Computed properties of AlIr2Sn2 (P-3m1)

This crystal was derived from MgIr2Sn2 (P-3m1) by replacing Mg by Al.

We optimised the atoms and lattice with plane-wave r2SCAN in our DFT code, keeping the symmetry. For comparison we relaxed it with the hybrid HSE06 (our DFT code).

Computing times, on virtual CPUs of a shared AMD EPYC server
Method | k-points | One run
r2SCAN (our DFT code) | 10×10×7 | 35 s on 1 CPU
r2SCAN+SOC (our DFT code) | 10×10×7 | 78 s on 1 CPU
HSE06 (our DFT code) | 8×8×6 | 44 s on 4 CPUs
One run is the wall time to compute the 5-atom cell from scratch, at fixed geometry with those k-points, plus any analysis of its bands, orbitals and charges, which differs between methods.

The plasma energy is the unscreened one, from the bands' slopes on the Fermi surface, which was sampled on a fine grid of its own, and not on the k-mesh. It is not the plasmon's energy, which is shifted by transitions between bands. Among metals that have been measured, Drude fits to optical data mostly come within 10% of such values for simple and noble metals. They are up to about 40% lower for transition metals and their compounds, and lower still for strongly correlated ones. The mean over directions is a root mean square. Spin-orbit coupling can matter with Ir: in tests on metals with 5d elements, it lowered the plasma energy by 5% typically and 17% at most. The resistivity is only the part that phonons cause in a perfect, ordered crystal, by the Boltzmann equation with harmonic phonons and no thermal expansion. In tests, half of 74 compounds measured 1.1 to 2 times r2SCAN's value, or 1.2 to 2.1 times PBEsol's, in part from their defects. A quarter measured more, carbides often several times as much, and a few about a third less than was computed. Spin-orbit coupling is left out, and can matter with Ir: in tests with Ta, W, Re, Ir and Pt, leaving it out put the resistivity 4 to 36% low. The mean over directions is the inverse of the mean conductivity, and is near a polycrystal's value. HSE06 tends to make a metal's bands too wide and its moments too large, so a GGA is often nearer to measurement.

The crystal is trigonal (P-3m1). Its primitive cell in extended XYZ format, in Å:
5
Lattice="4.3518 0 0 -2.1759 3.7688 0 0 0 5.5247" pbc="T T T"
Al 0 0 0
Sn 0 2.513 3.63
Sn 2.176 1.256 1.894
Ir 0 2.513 0.871
Ir 2.176 1.256 4.654

At 0 K, r2SCAN finds no imaginary vibration in a supercell of 160 atoms.

Property | r2SCAN | HSE06
Formation energy (eV/atom) | −0.415 | −0.517
Volume per atom (Å³) | 18.12 | 17.93
Resistivity from phonons at 300 K (mean over directions), in μΩ cm | 12.6 | n/a
Drude plasma energy (mean over directions), in eV | 4.42 | n/a

It has no band gap in r2SCAN. It has none in HSE06 either. Local-orbital vdW-DF2 in the program SIESTA disagrees on the volume per atom, giving 21.17 Å³.